Relaxed structures: TiVSi4

Films of TiVSi4 with (010) faces were cut to different thicknesses. Each has the bulk's composition, and bare surfaces. Indices refer to the conventional cell of the ordered crystal (Amm2). The in-plane lattice was held at the bulk's, and all atoms relaxed.

TiVSi4 (Amm2), relaxed in LDA (Quantum ESPRESSO):
{"group": "Amm2", "cell": {"a": 3.52, "b": 3.422, "c": 12.936}, "sites": [["Si", "2a", 0, 0, 0.2464], ["Si", "2a", 0, 0, 0.5632], ["Si", "2b", 0.5, 0, 0.4411], ["Si", "2b", 0.5, 0, 0.7485], ["Ti", "2a", 0, 0, 0.8969], ["V", "2b", 0.5, 0, 0.1039]]}

The (010) surface of TiVSi4 (Amm2), 3.4 Å film, relaxed in LDA (Quantum ESPRESSO):
12
Lattice="12.9354 0 0 0 3.5196 0 0 0 14.7153" pbc="T T F"
Si 12.235 0 5.971
Si 0.992 1.76 6.143
Si 9.382 1.76 6.467
Ti 7.509 0 6.732
Si 3.467 0 6.793
V 5.221 1.76 7.198
V 11.689 1.76 7.518
Si 9.934 0 7.923
Ti 1.041 0 7.983
Si 2.914 1.76 8.249
Si 7.46 1.76 8.573
Si 5.768 0 8.744

The (010) surface of TiVSi4 (Amm2), 5.1 Å film, relaxed in LDA (Quantum ESPRESSO):
18
Lattice="12.9354 0 0 0 3.5196 0 0 0 16.4306" pbc="T T F"
Si 0.729 1.76 6.335
Si 12.04 0 6.385
Si 3.288 0 6.497
Si 9.827 1.76 6.474
Ti 7.834 0 6.564
V 5.098 1.76 6.743
Ti 1.18 0 8.215
Si 5.683 0 8.215
Si 9.827 0 8.215
Si 3.128 1.76 8.215
Si 7.318 1.76 8.215
V 11.654 1.76 8.215
V 5.098 1.76 9.688
Si 3.288 0 9.933
Ti 7.834 0 9.866
Si 12.04 0 10.046
Si 9.827 1.76 9.957
Si 0.729 1.76 10.096

The (010) surface of TiVSi4 (Amm2), 6.9 Å film, relaxed in LDA (Quantum ESPRESSO):
24
Lattice="12.9354 0 0 0 3.5196 0 0 0 18.146" pbc="T T F"
Si 0.614 1.76 6.316
Si 3.422 0 6.44
Si 11.982 0 6.369
Si 9.77 1.76 6.532
Ti 7.79 0 6.607
V 5.208 1.76 6.732
Ti 1.272 0 8.137
Si 3.234 1.76 8.12
Si 5.664 0 8.248
Si 9.755 0 8.236
Si 7.284 1.76 8.258
V 11.618 1.76 8.289
Si 3.287 0 9.91
Si 12.132 0 9.898
Si 0.816 1.76 9.888
V 5.15 1.76 9.857
Ti 7.74 0 10.009
Si 9.701 1.76 10.026
V 11.675 1.76 11.414
Ti 1.322 0 11.539
Si 3.302 1.76 11.614
Si 9.89 0 11.705
Si 5.514 0 11.777
Si 7.082 1.76 11.83
